Relaxed structures: Fe3Ir4Cu

Superlattices of Fe3Ir4Cu and Fe3Co4Cu were built with (001) interfaces. Each has n planes of Ir and then n of Co, and n was varied. Each stands free: its atoms and lattice relaxed, so the two kinds of layer share one in-plane lattice. The two pure crystals are given unstrained, in the same structure.

Fe3Ir4Cu (P4/mmm), spin-polarized, not the ground state, relaxed in PBEsol (VASP):
{"group": "P4/mmm", "cell": {"a": 3.756, "c": 7.114}, "sites": [["Cu", "1d", 0.5, 0.5, 0.5], ["Fe", "1a", 0, 0, 0], ["Fe", "1b", 0, 0, 0.5], ["Fe", "1c", 0.5, 0.5, 0], ["Ir", "4i", 0, 0.5, 0.2421]]}

Fe3Co4Cu (P4/mmm), spin-polarized, relaxed in PBEsol (VASP):
{"group": "P4/mmm", "cell": {"a": 3.942, "c": 5.601}, "sites": [["Co", "4i", 0, 0.5, 0.243], ["Cu", "1d", 0.5, 0.5, 0.5], ["Fe", "1a", 0, 0, 0], ["Fe", "1b", 0, 0, 0.5], ["Fe", "1c", 0.5, 0.5, 0]]}
